Computed properties of Cu3S2Se (P-4m2)

Cu3S2Se was modelled from Zn3S2Se (P-4m2; itself made from ZnS by substitution) by replacing Zn by Cu.

Method
Structure relaxed by r2SCAN in the program VASP. Relaxed separately: PBEsol (GPAW).

Computing times, on virtual CPUs of a shared Intel Xeon server
Method | k-points | One run
r2SCAN (VASP) | 8×8×2 | not given
PBEsol (GPAW) | 8×8×2 | 2.6 min on 4 CPUs
HSE06 (VASP) | 5×5×1 | not given
One run is the wall time to compute the 12-atom cell from scratch, at fixed geometry with those k-points, plus any analysis of its bands, orbitals and charges, which differs between methods.

The formation energy's elemental references include the S8 molecule. Optical values are for the mean permittivity over polarisations, from direct transitions, broadened by 0.1 eV or more, and lack excitons, local fields and phonons. They have a k-mesh of their own (14×14×4), which can leave them a few per cent off. Free electrons have Gaussian fillings of 0.2 eV here, and an assumed damping of 0.1 eV. In tests on known metals, the reflectance of orange or red light was typically 5 points off, but up to 30 in coloured ones such as copper and gold. A good reflector's index mostly follows from the damping, and can be several times off. In tests on known crystals, the index and extinction at 193 nm were typically 0.1 off, and at times 0.6. The density of states is a broadened average over interpolated bands, and can be 20% or more from the value at the Fermi level itself.

Properties
Property | Method and value
Formation energy (eV/atom) | r2SCAN gives −0.255, PBEsol gives −0.183
Volume per atom (Å³) | r2SCAN gives 18.13, PBEsol gives 17.91
Reflectance at 589 nm (%) | r2SCAN gives 84.8, PBEsol gives 83.3
Refractive index at 589 nm | r2SCAN gives 0.21, PBEsol gives 0.24
Extinction coefficient at 193 nm | r2SCAN gives 1.94, PBEsol gives 1.70
Density of states within 0.4 eV of E_F (states/eV per atom) | r2SCAN gives 0.74, PBEsol gives 0.74

It has no band gap in r2SCAN, and the states at the Fermi level are mainly Cu d and S p.

Structure
The crystal is tetragonal (P-4m2). Its primitive cell in POSCAR format:
Cu3S2Se
1.0
3.7248 0 0
0 3.7248 0
0 0 15.6821
S Cu Se
4 6 2
Direct
0 0.5 0.2604
0.5 0 0.4204
0 0.5 0.5796
0.5 0 0.7396
0 0 0
0.5 0.5 0.1834
0 0 0.3409
0.5 0.5 0.5
0 0 0.6591
0.5 0.5 0.8166
0 0.5 0.9096
0.5 0 0.0904